Relaxed structures: CsNa2TaSe3O

Hydrostatic pressure was applied to CsNa2TaSe3O. The atoms and the lattice relaxed at each pressure.

CsNa2TaSe3O (Cm), at 1 GPa, relaxed in HSE06 (VASP):
{"group": "Cm", "cell": {"a": 9.179, "b": 10.262, "c": 5.926, "beta": 126.32}, "sites": [["Cs", "2a", 0.068, 0, 0.1111], ["Na", "4b", 0.4754, 0.2188, 0.515], ["O", "2a", 0.491, 0, 0.655], ["Se", "2a", 0.3087, 0.5, 0.3789], ["Se", "4b", 0.3402, 0.1946, 0.9301], ["Ta", "2a", 0.0009, 0.5, 0.9649]]}

CsNa2TaSe3O (Cm), at 1 GPa, relaxed in PBEsol (VASP):
{"group": "Cm", "cell": {"a": 8.992, "b": 10.147, "c": 5.806, "beta": 125.67}, "sites": [["Cs", "2a", 0.4277, 0.5, 0.8816], ["Na", "4b", 0.0304, 0.2786, 0.4877], ["O", "2a", 0.0033, 0.5, 0.3487], ["Se", "2a", 0.1874, 0, 0.611], ["Se", "4b", 0.162, 0.3028, 0.0747], ["Ta", "2a", 0.4969, 0, 0.0339]]}

CsNa2TaSe3O (Cm), at 1 GPa, relaxed in r2SCAN (VASP):
{"group": "Cm", "cell": {"a": 9.13, "b": 10.226, "c": 5.832, "beta": 125.95}, "sites": [["Cs", "2a", 0.0748, 0, 0.1246], ["Na", "4b", 0.4711, 0.221, 0.5145], ["O", "2a", 0.4955, 0, 0.6513], ["Se", "2a", 0.309, 0.5, 0.386], ["Se", "4b", 0.3382, 0.1958, 0.9223], ["Ta", "2a", 0.0022, 0.5, 0.9646]]}

CsNa2TaSe3O (Cm), at 2 GPa, relaxed in HSE06 (VASP):
{"group": "Cm", "cell": {"a": 9.009, "b": 10.14, "c": 5.794, "beta": 125.7}, "sites": [["Cs", "2a", 0.0734, 0, 0.1221], ["Na", "4b", 0.4698, 0.2219, 0.5116], ["O", "2a", 0.4978, 0, 0.6536], ["Se", "2a", 0.3106, 0.5, 0.3891], ["Se", "4b", 0.3378, 0.1966, 0.9231], ["Ta", "2a", 0.0031, 0.5, 0.9658]]}

CsNa2TaSe3O (Cm), at 2 GPa, relaxed in PBEsol (VASP):
{"group": "Cm", "cell": {"a": 8.834, "b": 10.022, "c": 5.693, "beta": 125.07}, "sites": [["Cs", "2a", 0.0769, 0, 0.1287], ["Na", "4b", 0.4654, 0.2232, 0.5082], ["O", "2a", 0.0036, 0.5, 0.6509], ["Se", "2a", 0.3134, 0.5, 0.3993], ["Se", "4b", 0.3352, 0.199, 0.9189], ["Ta", "2a", 0.005, 0.5, 0.9671]]}

CsNa2TaSe3O (Cm), at 2 GPa, relaxed in r2SCAN (VASP):
{"group": "Cm", "cell": {"a": 8.97, "b": 10.093, "c": 5.733, "beta": 125.38}, "sites": [["Cs", "2a", 0.0786, 0, 0.1336], ["Na", "4b", 0.4675, 0.2224, 0.5093], ["O", "2a", 0.0015, 0.5, 0.6515], ["Se", "2a", 0.3101, 0.5, 0.3958], ["Se", "4b", 0.3354, 0.1976, 0.9172], ["Ta", "2a", 0.0039, 0.5, 0.9661]]}

CsNa2TaSe3O (Cm), at 3 GPa, relaxed in HSE06 (VASP):
{"group": "Cm", "cell": {"a": 8.872, "b": 10.03, "c": 5.697, "beta": 125.2}, "sites": [["Cs", "2a", 0.0774, 0, 0.1304], ["Na", "4b", 0.4661, 0.2236, 0.5083], ["O", "2a", 0.003, 0.5, 0.6527], ["Se", "2a", 0.3117, 0.5, 0.3973], ["Se", "4b", 0.3355, 0.1982, 0.9182], ["Ta", "2a", 0.0047, 0.5, 0.9666]]}

CsNa2TaSe3O (Cm), at 3 GPa, relaxed in PBEsol (VASP):
{"group": "Cm", "cell": {"a": 8.704, "b": 9.908, "c": 5.614, "beta": 124.64}, "sites": [["Cs", "2a", 0.0803, 0, 0.1365], ["Na", "4b", 0.4623, 0.2241, 0.5041], ["O", "2a", 0.0089, 0.5, 0.6509], ["Se", "2a", 0.3141, 0.5, 0.4077], ["Se", "4b", 0.3328, 0.2006, 0.9143], ["Ta", "2a", 0.0065, 0.5, 0.9681]]}

CsNa2TaSe3O (Cm), at 3 GPa, relaxed in r2SCAN (VASP):
{"group": "Cm", "cell": {"a": 8.841, "b": 9.984, "c": 5.657, "beta": 124.99}, "sites": [["Cs", "2a", 0.0816, 0, 0.1389], ["Na", "4b", 0.4641, 0.2234, 0.5064], ["O", "2a", 0.0062, 0.5, 0.6512], ["Se", "2a", 0.3117, 0.5, 0.4027], ["Se", "4b", 0.3335, 0.1992, 0.9136], ["Ta", "2a", 0.0055, 0.5, 0.9671]]}
